Monoclinic Sn2ZnO2Cl2 from first principles

The starting structure is a calculated one from the Alexandria database (agm004554836).

The geometry is from r2SCAN+rVV10 (500 eV cutoff) under symmetry constraints. Single-point runs followed with the hybrid HSE06 and the hybrid HISS. Values from rVV10 follow a separate relaxation.

Computing times, on virtual CPUs of a shared AMD EPYC server
Method | k-points | One run
r2SCAN+rVV10 | 11×11×11 | 1.7 min on 2 CPUs
rVV10 | 11×11×11 | 2.8 min on 1 CPU
r2SCAN | 11×11×11 | 71 s on 2 CPUs
HSE06 | 6×6×6 | 48 s on 4 CPUs
HISS | 6×6×6 | 41 s on 4 CPUs
One run is the wall time to compute the 7-atom cell from scratch, at fixed geometry with those k-points, plus any analysis of its bands, orbitals and charges, which differs between methods.

HISS is a doubly range-separated hybrid on PBE, with exact exchange only at middle range.

The crystal is monoclinic (C2/m). Its primitive cell in fractional coordinates:
a, b, c = 3.558, 6.122, 6.869 Å; α, β, γ = 73.97°, 105.01°, 106.89°
O 0.812 0.6787 0.9453
O 0.188 0.3213 0.0547
Cl 0.5766 0.8822 0.271
Cl 0.4234 0.1178 0.729
Zn 0 0 0
Sn 0.8152 0.4014 0.229
Sn 0.1848 0.5986 0.771

Zn has 4 Cl at 2.52 and 2 O at 1.99 Å; Sn has 3 O at 2.20 to 2.23 Å.

Property | r2SCAN+rVV10 | HSE06 | rVV10 | HISS
Band gap (eV) | 2.50 | 3.00 | 2.11 | 3.34
Formation energy (eV/atom) | −1.446 | n/a | −1.429 | n/a
Volume per atom (Å³) | 19.28 | n/a | 19.85 | n/a
Harmonic-mean electron mass (m_e) | 0.457 | n/a | 0.440 | n/a
Harmonic-mean hole mass (m_e) | 0.84 | n/a | 1.06 | n/a
Highest TO phonon at Γ (cm⁻¹) | 496 | n/a | 476 | n/a

In r2SCAN+rVV10 the gap is indirect; the valence edge is mainly Sn s and O p; the conduction edge is mainly Sn p.

At 0 K, r2SCAN+rVV10 finds no imaginary vibration at the zone centre.